Computed properties of Sr2Sb2BiP (Imma)

This crystal was built from SrSnP (P4/nmm) by replacing Sn by Sb, then replacing 50% of the P by Bi in an ordered pattern.

r2SCAN: meta-GGA DFT (VASP), gave the structure
PBEsol: plane-wave DFT (VASP), relaxed for itself
MACE-MPA-0: machine-learned potential, relaxed for itself

Computing times, on virtual CPUs of a shared server
Method | k-points | One run
r2SCAN (VASP) | 5×5×5 | not given
r2SCAN (GPAW) | 5×5×5 | 42 min on 8 CPUs
PBEsol (VASP) | 5×5×5 | not given
LAK (VASP) | 5×5×5 | not given
HSE06 (VASP) | 3×3×3 | not given
MACE-MPA-0 | n/a | under 1 s on 1 CPU
One run is the wall time to compute the 12-atom cell from scratch, at fixed geometry with those k-points, plus any analysis of its bands, orbitals and charges, which differs between methods.

A machine-learned potential finds that this structure, once disturbed, distorts and gains at least 29 meV per atom. The formation energy's elemental references include orthorhombic P.

The crystal is orthorhombic (Imma). Its primitive cell in fractional coordinates:
a, b, c = 6.555, 6.524, 10.309 Å; α, β, γ = 108.45°, 108.54°, 90°
Bi 0.4161 0.9161 0.3322
Bi 0.5839 0.5839 0.6678
P 0.9098 0.4098 0.3197
P 0.0902 0.0902 0.6803
Sr 0.601 0.101 0.7019
Sr 0.0768 0.5768 0.6537
Sr 0.9232 0.9232 0.3463
Sr 0.399 0.399 0.2981
Sb 0.2229 0.2229 0.9459
Sb 0.739 0.739 0.978
Sb 0.261 0.761 0.022
Sb 0.7771 0.2771 0.0541

At 0 K, MACE-MPA-0 finds it unstable, with imaginary vibration at the zone centre (down to 90i cm⁻¹).

Method | Formation energy (eV/atom) | Volume per atom (Å³)
r2SCAN | −0.656 | 32.83
PBEsol | −0.532 | 31.57
MACE-MPA-0 | −0.555 | 33.20

It has no band gap in r2SCAN.